PtFe6Ni7 (P4/mmm)

PtFe6Ni7 was built from MnFe6Ni7 (P4/mmm; itself made from NiFe by substitution) by replacing Mn by Pt.

We optimised the atoms and lattice with plane-wave PBEsol in VASP, keeping the symmetry. We then ran r2SCAN (VASP) and HLE17 (VASP) on the result. For comparison we relaxed it with the machine-learned potential PET-OMat-S.

Computing times, on virtual CPUs of a shared Intel Xeon server
Method | k-points | One run
PBEsol (VASP) | 12×12×1 | not given
r2SCAN (VASP) | 12×12×1 | not given
HLE17 (VASP) | 12×12×1 | not given
PET-OMat-S | n/a | under 1 s on 1 CPU
PBEsol+DMFT (w2dynamics) | 14×14×2 | 30 min on 16 CPUs
One run is the wall time to compute the 14-atom cell from scratch, at fixed geometry with those k-points, plus any analysis of its bands, orbitals and charges, which differs between methods. DMFT's k-points and times are for primitive cells, which can have fewer atoms, and one run covers its bands and all the iterations of its loop.

HLE17 is the meta-GGA TPSS with its exchange raised by a quarter and its correlation halved, for band gaps. The density of states is a broadened average over interpolated bands, and can be 20% or more from the value at the Fermi level itself. The spins were started parallel, and another order may lie lower.

data_PtFe6Ni7
_symmetry_space_group_name_H-M 'P4/mmm'
_symmetry_Int_Tables_number 123
_cell_length_a 2.518
_cell_length_b 2.518
_cell_length_c 24.647
_cell_angle_alpha 90
_cell_angle_beta 90
_cell_angle_gamma 90
loop_
_atom_site_label
_atom_site_fract_x
_atom_site_fract_y
_atom_site_fract_z
Pt1 0 0 0
Fe1 0 0 0.1491
Fe2 0 0 0.2893
Fe3 0 0 0.4298
Ni1 0.5 0.5 0.0791
Ni2 0.5 0.5 0.2191
Ni3 0.5 0.5 0.3596
Ni4 0.5 0.5 0.5

Property | Method and value
Formation energy (eV/atom) | PBEsol gives −0.036, PET-OMat-S gives −0.055
Spin moment per atom (μB) | PBEsol gives 1.43, r2SCAN gives 1.57, HLE17 gives 1.50
Volume per atom (Å³) | PBEsol gives 11.16, PET-OMat-S gives 11.60
Bulk modulus (GPa) | PET-OMat-S gives 184
Density of states within 0.4 eV of E_F (states/eV per atom) | PBEsol gives 0.93, r2SCAN gives 0.70, HLE17 gives 0.76

It has no band gap in PBEsol, and the states at the Fermi level are mainly Fe d and Ni d. Dynamical mean-field theory (PBEsol+DMFT in w2dynamics; U = 6.6 eV and J = 0.82 eV on Fe d; U = 8.5 eV and J = 0.93 eV on Ni d) describes the paramagnet at 600 K. Such results depend on U and J. The paramagnet is a bad metal, in which d electrons of Fe scatter too strongly to form quasiparticles, so it has no mass enhancement. It has unscreened d moments of up to 2.2 μB.

At 0 K, PET-OMat-S finds no imaginary vibration at the zone centre.